Relaxed structures: Pb2GeSe3

Biaxial strain was applied to Pb2GeSe3 in the (10-10) plane. Positive strain is tensile. Indices refer to the conventional cell of the ordered crystal (P-3m1). On the cubic axes of the simpler crystal in which Ge and Pb aren't told apart, (10-10) is of the type {211}. The atoms and the rest of the lattice relaxed, so that the only stress is the imposed one.

Pb2GeSe3 (P-3m1), -0.5% biaxial strain in the (10-10) plane, relaxed in PBEsol (GPAW):
{"group": "C2/m", "cell": {"a": 7.252, "b": 4.147, "c": 10.267, "beta": 90.23}, "sites": [["Ge", "2c", 0, 0, 0.5], ["Pb", "4i", 0.1668, 0.5, 0.8225], ["Se", "2a", 0, 0, 0], ["Se", "4i", 0.1665, 0.5, 0.356]]}

Pb2GeSe3 (P-3m1), +0.5% biaxial strain in the (10-10) plane, relaxed in PBEsol (GPAW):
{"group": "C2/m", "cell": {"a": 7.188, "b": 4.189, "c": 10.37, "beta": 90.23}, "sites": [["Ge", "2c", 0, 0, 0.5], ["Pb", "4i", 0.1665, 0.5, 0.1773], ["Se", "2a", 0, 0, 0], ["Se", "4i", 0.1669, 0.5, 0.6441]]}

Pb2GeSe3 (P-3m1), +1% biaxial strain in the (10-10) plane, relaxed in PBEsol (GPAW):
{"group": "C2/m", "cell": {"a": 7.156, "b": 4.21, "c": 10.422, "beta": 90.47}, "sites": [["Ge", "2c", 0, 0, 0.5], ["Pb", "4i", 0.1664, 0.5, 0.1773], ["Se", "2a", 0, 0, 0], ["Se", "4i", 0.1671, 0.5, 0.6442]]}

Pb2GeSe3 (P-3m1), +1% biaxial strain in the (10-10) plane, other dimensions held, relaxed in PBEsol (GPAW):
{"group": "C2/m", "cell": {"a": 7.22, "b": 4.21, "c": 10.422, "beta": 90.0}, "sites": [["Ge", "2c", 0, 0, 0.5], ["Pb", "4i", 0.1666, 0.5, 0.1772], ["Se", "2a", 0, 0, 0], ["Se", "4i", 0.1668, 0.5, 0.6443]]}
